Magnetic moments of BaEu2SiO5 (I4/mcm)

The starting structure is that of Ba3SiO5 (I4/mcm), with the Ba on one of its sites replaced by Eu.

VASP relaxed the atoms and the lattice in PBE+U, with PBE PAW potentials (O, Si, Ba_sv_GW, Eu), a 520 eV cutoff, Gaussian smearing of 0.05 eV, U = 6 eV on Eu f and 5×5×5 k-points along the computed cell's own vectors. The spins are collinear and spin–orbit coupling is left out, so no moment has an orbital part. An atom's moment is the part within a sphere round it, so the atoms' moments needn't add up to the cell's. In a test, a search of spin orders like the one below ended with antiparallel spins for three in four known antiferromagnets, and with parallel ones for seven in eight ferromagnets.

Computing times, on virtual CPUs of a shared server
Method | k-points | Work | Runs | Total CPU time
PBE+U (VASP) | 5×5×5 | 1 cell of 18 atoms, relaxed | 4 | 10 h
A total includes any relaxation, mostly from another method's geometry, and further runs for band edges, spin states, other properties or references, whose cells and meshes can differ.

The PBE+U formation energy is against the pure elements, each relaxed by the same method. It includes the fitted corrections of Wang et al. (2021) that the Materials Project uses: −0.687 eV for each O. In a test on known compounds, such values lay typically 0.05 eV per atom from measured enthalpies, and over 0.18 in one case of ten. It doesn't show whether the crystal is stable against other compounds.

The crystal is tetragonal, I4/mcm (No. 140), with a = 7.049 Å, c = 11.069 Å. These and the sites are of the conventional cell, and the computed one has 18 atoms.

Element | Site | Position | Spin moment in PBE+U (μB)
O | 16l | 0.3698, 0.1302, 0.1573 | −0.02
O | 4c | 0, 0, 0 | −0.05
Si | 4b | 0, 1/2, 1/4 | 0.00
Ba | 4a | 0, 0, 1/4 | 0.00
Eu | 8h | 0.1857, 0.3143, 0 | 6.74

Property | Method and value
Net spin moment of the 18-atom cell | PBE+U gives 28.00 μB
Formation energy | PBE+U gives −3.307 eV/atom
Volume | PBE+U gives 15.28 Å³ per atom

In PBE+U the state given has parallel spins, and a gap at the computed k-points. Its spins started with sizes of 7 μB on Eu. The crystal was first relaxed from a start with parallel spins, and two other patterns of signs were then tried at that geometry. The first state is the one given. The nearest other had antiparallel spins that cancel, and lay 3 meV per atom of Eu above it. So small a difference leaves the true order open. The relaxation kept the symmetry of the atoms and their starting spins. Any distortions of under 0.02 Å were then averaged out.